Relaxed structures: Bi2Os2O7

In Bi2Os2O7, every Bi atom was replaced by Sc, As, In or Sb. Each began in the structure of Bi2Os2O7, and the atoms and the lattice relaxed within its symmetry.

Sc2Os2O7 (Fd-3m), spin-polarized, relaxed in PBEsol (VASP) (doubtful):
{"group": "Fd-3m", "origin": 2, "cell": {"a": 9.846}, "sites": [["O", "8a", 0.125, 0.125, 0.125], ["O", "48f", 0.0954, 0.375, 0.875], ["Os", "16d", 0, 0, 0.5], ["Sc", "16c", 0, 0, 0]]}

As2Os2O7 (Fd-3m), unstable to distortion according to a learned potential, relaxed in PBEsol (VASP):
{"group": "Fd-3m", "origin": 2, "cell": {"a": 9.918}, "sites": [["As", "16d", 0, 0, 0.5], ["O", "8b", 0.125, 0.125, 0.625], ["O", "48f", 0.0878, 0.375, 0.375], ["Os", "16c", 0, 0, 0]]}

In2Os2O7 (Fd-3m), spin-polarized, unstable to distortion according to a learned potential, relaxed in PBEsol (VASP) (doubtful):
{"group": "Fd-3m", "origin": 2, "cell": {"a": 10.101}, "sites": [["In", "16c", 0, 0, 0], ["O", "8a", 0.125, 0.125, 0.125], ["O", "48f", 0.0813, 0.375, 0.875], ["Os", "16d", 0, 0, 0.5]]}

Sb2Os2O7 (Fd-3m), unstable to distortion according to a learned potential, relaxed in PBEsol (VASP):
{"group": "Fd-3m", "origin": 2, "cell": {"a": 10.155}, "sites": [["O", "8a", 0.125, 0.125, 0.125], ["O", "48f", 0.0845, 0.375, 0.875], ["Os", "16d", 0, 0, 0.5], ["Sb", "16c", 0, 0, 0]]}

In2Os2O7 (Fd-3m), held on the lattice of Bi2Os2O7, spin-polarized, relaxed in r2SCAN (VASP):
{"group": "Fd-3m", "origin": 2, "cell": {"a": 10.377}, "sites": [["In", "16d", 0, 0, 0.5], ["O", "8b", 0.125, 0.125, 0.625], ["O", "48f", 0.0841, 0.375, 0.375], ["Os", "16c", 0, 0, 0]]}

In2Os2O7 (Fd-3m), held on the lattice of Bi2Os2O7, spin-polarized, relaxed in PBEsol (VASP) (doubtful):
{"group": "Fd-3m", "origin": 2, "cell": {"a": 10.34}, "sites": [["In", "16c", 0, 0, 0], ["O", "8a", 0.125, 0.125, 0.125], ["O", "48f", 0.0745, 0.375, 0.875], ["Os", "16d", 0, 0, 0.5]]}
